Relaxed structures: Pt3Ge2

The amount of Re in Pt3Ge2 was varied, by putting it in place of one Pt atom (10-fold site) in cells of 30, 20 and 10 atoms. In each cell the atoms and the lattice relaxed.

Pt3Ge2 (Cmcm), relaxed in HISS:
{"group": "Cmcm", "cell": {"a": 3.408, "b": 12.229, "c": 7.597}, "sites": [["Ge", "4a", 0, 0, 0], ["Ge", "4c", 0, 0.2573, 0.75], ["Pt", "4c", 0, 0.4656, 0.75], ["Pt", "8f", 0, 0.3403, 0.0573]]}

Pt3Ge2 (Cmcm), relaxed in HSE06:
{"group": "Cmcm", "cell": {"a": 3.436, "b": 12.247, "c": 7.62}, "sites": [["Ge", "4a", 0, 0, 0], ["Ge", "4c", 0, 0.257, 0.75], ["Pt", "4c", 0, 0.4658, 0.75], ["Pt", "8f", 0, 0.3401, 0.0575]]}

Re substituting for Pt (10-fold site) in Pt3Ge2 (Cmcm), 5.56% Re, relaxed in r2SCAN:
30
Lattice="0 0.0047 7.6 5.2442 6.0846 0.0038 -5.2442 6.0846 0.0038" pbc="T T T"
Ge 1.748 6.054 0.021
Pt -3.496 8.031 0.443
Pt 0.054 8.056 0.448
Pt 3.443 8.056 0.448
Ge -0.029 3.099 1.901
Pt 0.02 5.635 1.896
Pt 3.476 5.635 1.896
Pt -3.496 5.706 1.888
Ge -1.72 9.183 1.905
Ge 1.748 9.253 1.959
Pt -3.496 8.043 3.345
Pt -0.007 7.991 3.355
Pt 3.503 7.991 3.355
Ge 1.748 6.005 3.786
Ge -1.75 6.083 3.793
Ge 0.002 12.167 3.796
Pt -0.107 4.11 4.286
Re -3.496 4.184 4.257
Pt -1.641 10.195 4.289
Ge -1.842 2.95 5.704
Ge 1.748 3.016 5.67
Pt -3.496 6.52 5.695
Pt 0.06 6.495 5.703
Pt 3.436 6.495 5.703
Ge 0.093 9.035 5.708
Pt -0.008 4.13 7.154
Pt 3.504 4.13 7.154
Pt -3.496 4.259 7.17
Ge -1.705 6.136 7.598
Ge 5.201 6.136 7.598

Re substituting for Pt (10-fold site) in Pt3Ge2 (Cmcm), 5.56% Re, relaxed in PBEsol:
30
Lattice="0 -0.0003 7.5962 5.2025 6.052 -0.0002 -5.2025 6.052 -0.0002" pbc="T T T"
Ge 1.734 5.988 0.031
Pt -3.468 8.005 0.434
Pt 0.078 8.007 0.444
Pt 3.39 8.007 0.444
Ge -0.045 3.073 1.897
Pt -0.004 5.603 1.888
Pt 3.472 5.603 1.888
Pt -3.468 5.698 1.887
Ge -1.69 9.125 1.897
Ge 1.734 9.227 1.95
Pt -3.468 8.023 3.347
Pt 0.024 7.941 3.353
Pt 3.445 7.94 3.353
Ge 0.002 0.023 3.793
Ge 1.734 5.928 3.766
Ge -1.736 6.075 3.792
Pt -0.136 4.08 4.27
Re -3.468 4.168 4.253
Pt -1.598 10.132 4.27
Ge -1.84 2.915 5.705
Ge 1.734 3.011 5.666
Pt 0.076 6.442 5.696
Pt 3.393 6.442 5.696
Pt -3.468 6.49 5.692
Ge 0.106 8.967 5.704
Pt -0.029 4.09 7.147
Pt 3.497 4.09 7.147
Pt -3.468 4.236 7.168
Ge -0.041 0.061 7.58
Ge -1.694 6.113 7.58

Re substituting for Pt (10-fold site) in Pt3Ge2 (Cmcm), 5.56% Re, relaxed in HSE06:
30
Lattice="0 -0.0028 7.6394 5.143 6.0957 -0.0022 -5.143 6.0957 -0.0022" pbc="T T T"
Ge 1.714 5.983 0.033
Pt -3.429 8.067 0.426
Pt 0.121 8.065 0.436
Pt 3.308 8.065 0.436
Ge -0.074 3.088 1.909
Pt 0.005 5.626 1.895
Pt 3.424 5.626 1.895
Pt -3.429 5.754 1.884
Ge -1.641 9.184 1.907
Ge 1.714 9.328 1.971
Pt 0.052 7.973 3.378
Pt 3.377 7.973 3.378
Pt -3.429 8.087 3.367
Ge 0.002 0.044 3.805
Ge 1.714 5.912 3.79
Ge -1.716 6.14 3.803
Pt -0.188 4.103 4.295
Re -3.429 4.227 4.275
Pt -1.526 10.198 4.293
Ge -1.851 2.909 5.732
Ge 1.714 3.056 5.689
Pt 0.091 6.477 5.733
Pt 3.338 6.477 5.733
Pt -3.429 6.564 5.718
Ge 0.136 9.005 5.73
Pt -0.056 4.113 7.192
Pt -3.429 4.312 7.195
Pt -1.659 10.208 7.19
Ge -0.054 0.085 7.628
Ge -1.661 6.18 7.626

Re substituting for Pt (10-fold site) in Pt3Ge2 (Cmcm), 8.33% Re, relaxed in r2SCAN:
20
Lattice="-1.7217 6.0704 0.0076 6.9563 0.0197 -0.002 -3.476 -0.0186 -7.6336" pbc="T T T"
Ge -0.003 0.085 -7.617
Pt 1.804 1.957 -7.212
Pt -1.792 1.949 -7.146
Ge 0.026 3.098 -5.759
Pt -0.029 5.617 -5.747
Pt -3.456 5.651 -5.738
Ge 3.466 3.145 -5.647
Pt 1.679 1.834 -4.276
Pt -1.643 1.963 -4.234
Ge 3.52 0.093 -3.905
Ge -1.728 5.87 -3.761
Pt 0.222 4.132 -3.353
Re 3.353 4.145 -3.349
Pt 1.721 0.395 -1.891
Pt 5.171 0.447 -1.916
Ge 1.79 2.887 -1.872
Ge -1.741 3.044 -1.949
Pt 0.024 4.119 -0.454
Pt 3.451 4.222 -0.444
Ge 5.228 6.069 -0.009

Re substituting for Pt (10-fold site) in Pt3Ge2 (Cmcm), 8.33% Re, relaxed in PBEsol:
20
Lattice="-1.708 6.038 0.0047 6.9023 0.0199 -0.0024 -3.4485 -0.0148 -7.6283" pbc="T T T"
Ge -0.002 0.109 -7.594
Pt 1.809 1.956 -7.215
Pt -1.802 1.936 -7.145
Ge 0.026 3.087 -5.771
Pt -3.427 5.628 -5.729
Pt -0.011 5.597 -5.748
Ge 3.435 3.13 -5.636
Pt 1.639 1.83 -4.27
Pt -1.611 1.966 -4.227
Ge 3.492 0.117 -3.911
Ge -1.715 5.839 -3.758
Pt 0.22 4.112 -3.36
Re 3.322 4.121 -3.345
Pt 1.737 0.377 -1.896
Pt 5.121 0.442 -1.917
Ge 1.771 2.854 -1.874
Ge -1.726 3.033 -1.941
Pt 0.041 4.099 -0.45
Pt 3.402 4.192 -0.446
Ge 5.19 6.016 -0.029

Re substituting for Pt (10-fold site) in Pt3Ge2 (Cmcm), 8.33% Re, relaxed in HSE06:
20
Lattice="-1.6927 6.0682 0.0058 6.8507 0.023 -0.0063 -3.4185 -0.0166 -7.6661" pbc="T T T"
Ge 0.011 0.132 -7.59
Pt 1.809 1.965 -7.264
Pt -1.792 1.937 -7.18
Ge 0.034 3.107 -5.803
Pt -3.435 5.646 -5.767
Pt 0.034 5.621 -5.786
Ge 3.41 3.15 -5.656
Pt 1.615 1.826 -4.285
Pt -1.572 1.977 -4.231
Ge 3.481 0.145 -3.932
Ge -1.706 5.859 -3.786
Re 3.292 4.139 -3.366
Pt 0.227 4.156 -3.382
Ge -1.714 3.05 -1.95
Pt 1.748 0.38 -1.897
Pt 5.069 0.435 -1.924
Ge 1.755 2.861 -1.893
Pt 0.049 4.122 -0.46
Pt 3.354 4.219 -0.445
Ge -1.7 6.011 -0.065

Re substituting for Pt (10-fold site) in Pt3Ge2 (Cmcm), 16.7% Re, relaxed in r2SCAN:
10
Lattice="-3.4474 0 0 -1.7237 6.0703 0.0005 0 -0.0006 -7.6581" pbc="T T T"
Pt -1.724 1.96 -7.204
Pt -3.447 5.651 -5.775
Ge -3.447 3.139 -5.702
Pt -1.724 1.884 -4.275
Ge -1.724 6.004 -3.86
Re -3.447 4.119 -3.357
Pt -1.724 0.404 -1.915
Ge -1.724 2.952 -1.91
Pt -3.447 4.182 -0.444
Ge -3.447 0.053 -0.018

Re substituting for Pt (10-fold site) in Pt3Ge2 (Cmcm), 16.7% Re, relaxed in PBEsol:
10
Lattice="-3.4153 0 0 -1.7077 6.0431 -0.0056 0 0.0071 -7.6613" pbc="T T T"
Pt -1.708 1.96 -7.216
Pt -3.415 5.635 -5.779
Ge -3.415 3.134 -5.712
Pt -1.708 1.895 -4.275
Ge -1.708 5.991 -3.874
Re -3.415 4.1 -3.359
Pt -1.708 0.394 -1.921
Ge -1.708 2.929 -1.909
Pt -3.415 4.158 -0.445
Ge -3.415 0.051 -0.015

Re substituting for Pt (10-fold site) in Pt3Ge2 (Cmcm), 16.7% Re, relaxed in HISS:
10
Lattice="-3.418 0 0 -1.709 6.0453 0.013 0 -0.0163 -7.5948" pbc="T T T"
Pt -1.709 1.939 -7.128
Pt -3.418 5.634 -5.738
Ge -3.418 3.126 -5.641
Pt -1.709 1.821 -4.231
Ge -1.709 5.962 -3.796
Re -3.418 4.104 -3.34
Pt -1.709 0.407 -1.882
Ge -1.709 2.946 -1.9
Pt -3.418 4.164 -0.434
Ge -3.418 0.049 -0.022

Re substituting for Pt (10-fold site) in Pt3Ge2 (Cmcm), 16.7% Re, relaxed in HSE06:
10
Lattice="-3.4287 0 0 -1.7144 6.0592 0.0088 0 -0.0111 -7.646" pbc="T T T"
Pt -1.714 1.95 -7.184
Pt -3.429 5.643 -5.773
Ge -3.429 3.13 -5.679
Pt -1.714 1.844 -4.259
Ge -1.714 5.981 -3.835
Re -3.429 4.113 -3.361
Pt -1.714 0.406 -1.9
Ge -1.714 2.952 -1.912
Pt -3.429 4.173 -0.439
Ge -3.429 0.053 -0.021
